Relaxed structures: CaHgO2

In CaHgO2, every Ca atom was replaced by Mg or Ba. Each began in the structure of CaHgO2, and the atoms and the lattice relaxed within its symmetry.

CaHgO2 (P63/mmc), relaxed in PBEsol (VASP):
{"group": "P6_3/mmc", "cell": {"a": 3.568, "c": 12.447}, "sites": [["Ca", "2a", 0, 0, 0], ["Hg", "2c", "1/3", "2/3", 0.25], ["O", "4f", "1/3", "2/3", 0.0911]]}

CaHgO2 (P63/mmc), relaxed in MS0 (VASP):
{"group": "P6_3/mmc", "cell": {"a": 3.624, "c": 12.463}, "sites": [["Ca", "2a", 0, 0, 0], ["Hg", "2c", "1/3", "2/3", 0.25], ["O", "4f", "1/3", "2/3", 0.0911]]}

CaHgO2 (P63/mmc), relaxed in LAK (VASP):
{"group": "P6_3/mmc", "cell": {"a": 3.607, "c": 12.637}, "sites": [["Ca", "2a", 0, 0, 0], ["Hg", "2c", "1/3", "2/3", 0.25], ["O", "4f", "1/3", "2/3", 0.0914]]}

CaHgO2 (P63/mmc), relaxed in LDA (SIESTA):
{"group": "P6_3/mmc", "cell": {"a": 3.495, "c": 12.289}, "sites": [["Ca", "2a", 0, 0, 0], ["Hg", "2c", "1/3", "2/3", 0.25], ["O", "4f", "1/3", "2/3", 0.0911]]}

MgHgO2 (P63/mmc), relaxed in PBEsol (VASP):
{"group": "P6_3/mmc", "cell": {"a": 3.198, "c": 12.041}, "sites": [["Hg", "2c", "1/3", "2/3", 0.25], ["Mg", "2a", 0, 0, 0], ["O", "4f", "1/3", "2/3", 0.0848]]}

MgHgO2 (P63/mmc), relaxed in MS0 (VASP):
{"group": "P6_3/mmc", "cell": {"a": 3.204, "c": 12.037}, "sites": [["Hg", "2c", "1/3", "2/3", 0.25], ["Mg", "2a", 0, 0, 0], ["O", "4f", "1/3", "2/3", 0.0844]]}

MgHgO2 (P63/mmc), relaxed in LAK (VASP):
{"group": "P6_3/mmc", "cell": {"a": 3.237, "c": 12.152}, "sites": [["Hg", "2c", "1/3", "2/3", 0.25], ["Mg", "2a", 0, 0, 0], ["O", "4f", "1/3", "2/3", 0.0841]]}

MgHgO2 (P63/mmc), relaxed in LDA (SIESTA):
{"group": "P6_3/mmc", "cell": {"a": 3.146, "c": 11.938}, "sites": [["Hg", "2c", "1/3", "2/3", 0.25], ["Mg", "2a", 0, 0, 0], ["O", "4f", "1/3", "2/3", 0.0852]]}

BaHgO2 (P63/mmc), relaxed in r2SCAN (VASP):
{"group": "P6_3/mmc", "cell": {"a": 4.122, "c": 13.007}, "sites": [["Ba", "2a", 0, 0, 0], ["Hg", "2c", "1/3", "2/3", 0.25], ["O", "4f", "1/3", "2/3", 0.0976]]}

BaHgO2 (P63/mmc), relaxed in PBEsol (VASP):
{"group": "P6_3/mmc", "cell": {"a": 4.092, "c": 12.879}, "sites": [["Ba", "2a", 0, 0, 0], ["Hg", "2c", "1/3", "2/3", 0.25], ["O", "4f", "1/3", "2/3", 0.0966]]}

BaHgO2 (P63/mmc), relaxed in LAK (VASP):
{"group": "P6_3/mmc", "cell": {"a": 4.149, "c": 13.156}, "sites": [["Ba", "2a", 0, 0, 0], ["Hg", "2c", "1/3", "2/3", 0.25], ["O", "4f", "1/3", "2/3", 0.0979]]}
